VH4O2ICl (Cm)

VH4O2ICl was derived from VH4O2Cl2 (C2/m) by replacing 50% of the Cl by I in an ordered pattern.

Structure relaxed by PBEsol in the program VASP. Also run on that structure: the hybrid HSE06 (Quantum ESPRESSO).

Computing times, on virtual CPUs of a shared Intel Xeon server
Method | k-points | One run
PBEsol (VASP) | 4×4×7 | not given
r2SCAN (GPAW) | 4×4×7 | 2.6 min on 8 CPUs
MS-B86bl (VASP) | 4×4×7 | not given
HSE06 (Quantum ESPRESSO) | 3×3×4 | not given
DD-r2SCANH (VASP) | 3×3×4 | not given
PBEsol+DMFT (w2dynamics) | 10×6×6 | not given
One run is the wall time to compute the 9-atom cell from scratch, at fixed geometry with those k-points, plus any analysis of its bands, orbitals and charges, which differs between methods. One run of DD-r2SCANH (VASP) leaves out the run for its permittivity. DMFT's k-points and times are for primitive cells, which can have fewer atoms, and one run covers its bands and all the iterations of its loop.

The HSE06 k-mesh misses a band edge, which was reached by a step of 0.19 eV along the PBEsol bands. Spin-orbit coupling is left out of the properties listed below, though the crystal holds I. The formation energy's elemental references include the I2 molecule. Bulk VH4O2ICl was computed with parallel spins. At its relaxed geometry under PBEsol, the lower of two antiparallel starts ends about 15 meV per magnetic atom lower, so the moment, gap and stability given are not the ground state's.

data_VH4O2ICl
_symmetry_space_group_name_H-M 'Cm'
_symmetry_Int_Tables_number 8
_cell_length_a 7.556
_cell_length_b 9.106
_cell_length_c 3.822
_cell_angle_alpha 90
_cell_angle_beta 100.01
_cell_angle_gamma 90
loop_
_atom_site_label
_atom_site_fract_x
_atom_site_fract_y
_atom_site_fract_z
H1 0.0885 0.2885 0.1548
H2 0.4191 0.2032 0.8432
O1 0.4914 0.2704 0.0164
I1 0.2516 0 0.5701
Cl1 0.7673 0 0.4138
V1 0.9829 0 0.9873

At 0 K, PBEsol finds almost no stiffness against one strain.

Property | Method and value
Band gap (eV) | PBEsol gives 0.70, HSE06 gives 3.55
Formation energy (eV/atom) | PBEsol gives −1.020
Spin moment per atom (μB) | PBEsol gives 0.33, HSE06 gives 0.33
Volume per atom (Å³) | PBEsol gives 14.39

In PBEsol the valence edge is mainly V d; the conduction edge is mainly V d. MS-B86bl in the program VASP disagrees on the volume per atom, giving 17.51 Å³. The hybrid DD-r2SCANH in the program VASP disagrees on the band gap, giving 4.92 eV. The machine-learned potential MACE-MPA-0 has no result, as it relaxes the crystal to another structure. Dynamical mean-field theory (PBEsol+DMFT in w2dynamics; U = 5.8 eV and J = 0.64 eV on V d; a static U of 4 eV on Cl p and 3 eV on I p and 8 eV on O p) describes the paramagnet at 600 K. Such results depend on U and J. The paramagnet is an insulator, but the Monte Carlo doesn't settle the size of its gap. It has unscreened d moments of up to 3.0 μB.